Relaxed structures: PrPd2Si2

The amount of Li in PrPd2Si2 was varied, by putting it in place of one Pd atom in cells of 25 and 10 atoms. In each cell the atoms and the lattice relaxed.

PrPd2Si2 (I4/mmm), spin-polarized, not the ground state, relaxed in GAM (VASP):
{"group": "I4/mmm", "cell": {"a": 4.188, "c": 9.988}, "sites": [["Pd", "4d", 0, 0.5, 0.25], ["Pr", "2a", 0, 0, 0], ["Si", "4e", 0, 0, 0.3849]]}

PrPd2Si2 (I4/mmm), spin-polarized, not the ground state, relaxed in r2SCAN (VASP):
{"group": "I4/mmm", "cell": {"a": 4.216, "c": 10.061}, "sites": [["Pd", "4d", 0, 0.5, 0.25], ["Pr", "2a", 0, 0, 0], ["Si", "4e", 0, 0, 0.3809]]}

Li substituting for Pd in PrPd2Si2 (I4/mmm), 25% Li, spin-polarized, not the ground state, relaxed in PBEsol (our DFT code) (doubtful: the run may have ended in a false, metastable or unconverged electronic or spin state):
10
Lattice="-2.0562 -2.0562 -5.0424 2.0562 2.0562 -5.0424 4.1222 -4.1222 0" pbc="T T T"
Si 2.037 -2.053 -8.915
Si 0.008 -0.024 -6.212
Pr 2.072 -2.072 -5.042
Si 0.024 -0.008 -3.873
Li 2.064 -4.12 -2.521
Pd 0.002 -2.059 -2.521
Pd 4.12 -2.064 -2.521
Pd 2.059 -0.002 -2.521
Si 2.053 -2.037 -1.169
Pr 4.112 -4.112 0
